Computed properties of TiTa2Ge2Si4 (C2)

The starting structure is that of TaSi2 (P6_222), with 1/3 of the Si replaced by Ge and 1/3 of the Ta replaced by Ti in one ordered arrangement.

Method
We optimised the atoms and lattice with plane-wave PBE in GPAW, keeping the symmetry. For comparison we relaxed it with the machine-learned potential MACE-MPA-0.

Computing times, on virtual CPUs of a shared server
Method | k-points | One run
PBE (GPAW) | 7×7×5 | 4.7 min on 2 CPUs
r2SCAN (VASP) | 7×7×5 | not given
MACE-MPA-0 | n/a | under 1 s on 1 CPU
One run is the wall time to compute the 9-atom cell from scratch, at fixed geometry with those k-points, plus any analysis of its bands, orbitals and charges, which differs between methods.

The density of states is a broadened average over interpolated bands, and can be 20% or more from the value at the Fermi level itself.

Structure
data_TiTa2Ge2Si4
_symmetry_space_group_name_H-M 'C2'
_symmetry_Int_Tables_number 5
_cell_length_a 4.842
_cell_length_b 8.41
_cell_length_c 6.679
_cell_angle_alpha 90
_cell_angle_beta 90.11
_cell_angle_gamma 90
loop_
_atom_site_label
_atom_site_fract_x
_atom_site_fract_y
_atom_site_fract_z
Si1 0.2566 0.4172 0.6729
Si2 0 0.844 0
Si3 0 0.1584 0
Ti1 0 0.4976 0
Ge1 0.2485 0.081 0.6686
Ta1 0.2486 0.2518 0.3314

Stability
At 0 K, MACE-MPA-0 finds no imaginary vibration in a supercell of 72 atoms.

Properties
Method | Formation energy (eV/atom) | Volume per atom (Å³) | Bulk modulus (GPa) | Density of states at E_F (states/eV per atom)
PBE | −0.427 | 15.11 | n/a | 0.26
MACE-MPA-0 | −0.413 | 14.85 | 199 | n/a

It has no band gap in PBE, and the states at the Fermi level are mainly Ta d and Ti d.